Relaxed structures: YTaN2O

In YTaN2O, every Y atom was replaced by Sc or Lu. Each began in the structure of YTaN2O, and the atoms and the lattice relaxed within its symmetry.

YTaN2O (Pmc21), relaxed in AM05 (SIESTA):
{"group": "Pmc2_1", "cell": {"a": 3.952, "b": 5.539, "c": 5.689}, "sites": [["N", "2a", 0, 0.1962, 0.4298], ["N", "2b", 0.5, 0.44, 0.7744], ["O", "2b", 0.5, 0.0764, 0.1252], ["Ta", "2b", 0.5, 0.2593, 0.4851], ["Y", "2a", 0, 0.2331, 0.0158]]}

ScTaN2O (Pmc21), relaxed in AM05 (SIESTA):
{"group": "Pmc2_1", "cell": {"a": 3.806, "b": 5.533, "c": 5.656}, "sites": [["N", "2a", 0, 0.18, 0.4101], ["N", "2b", 0.5, 0.424, 0.7923], ["O", "2b", 0.5, 0.0764, 0.1174], ["Sc", "2a", 0, 0.1925, 0.0251], ["Ta", "2b", 0.5, 0.2712, 0.4853]]}

LuTaN2O (Pmc21), relaxed in AM05 (SIESTA):
{"group": "Pmc2_1", "cell": {"a": 3.912, "b": 5.529, "c": 5.664}, "sites": [["Lu", "2a", 0, 0.2193, 0.0155], ["N", "2a", 0, 0.1908, 0.4224], ["N", "2b", 0.5, 0.4318, 0.7835], ["O", "2b", 0.5, 0.0763, 0.124], ["Ta", "2b", 0.5, 0.2635, 0.4847]]}

ScTaN2O (Pmc21), held on the lattice of YTaN2O, relaxed in r2SCAN (our DFT code):
{"group": "Pmc2_1", "cell": {"a": 3.959, "b": 5.566, "c": 5.721}, "sites": [["N", "2a", 0, 0.1816, 0.4171], ["N", "2b", 0.5, 0.4348, 0.7763], ["O", "2b", 0.5, 0.0755, 0.1145], ["Sc", "2a", 0, 0.185, 0.0399], ["Ta", "2b", 0.5, 0.2706, 0.4824]]}

ScTaN2O (Pmc21), held on the lattice of YTaN2O, relaxed in PBEsol (our DFT code):
{"group": "Pmc2_1", "cell": {"a": 3.945, "b": 5.534, "c": 5.688}, "sites": [["N", "2a", 0, 0.1796, 0.4161], ["N", "2b", 0.5, 0.4328, 0.7794], ["O", "2b", 0.5, 0.0787, 0.1152], ["Sc", "2a", 0, 0.1879, 0.0381], ["Ta", "2b", 0.5, 0.2688, 0.4813]]}

ScTaN2O (Pmc21), held on the lattice of YTaN2O, relaxed in AM05 (SIESTA):
{"group": "Pmc2_1", "cell": {"a": 3.952, "b": 5.538, "c": 5.689}, "sites": [["N", "2a", 0, 0.1805, 0.4162], ["N", "2b", 0.5, 0.433, 0.78], ["O", "2b", 0.5, 0.0782, 0.1151], ["Sc", "2a", 0, 0.1885, 0.0368], ["Ta", "2b", 0.5, 0.2688, 0.4822]]}
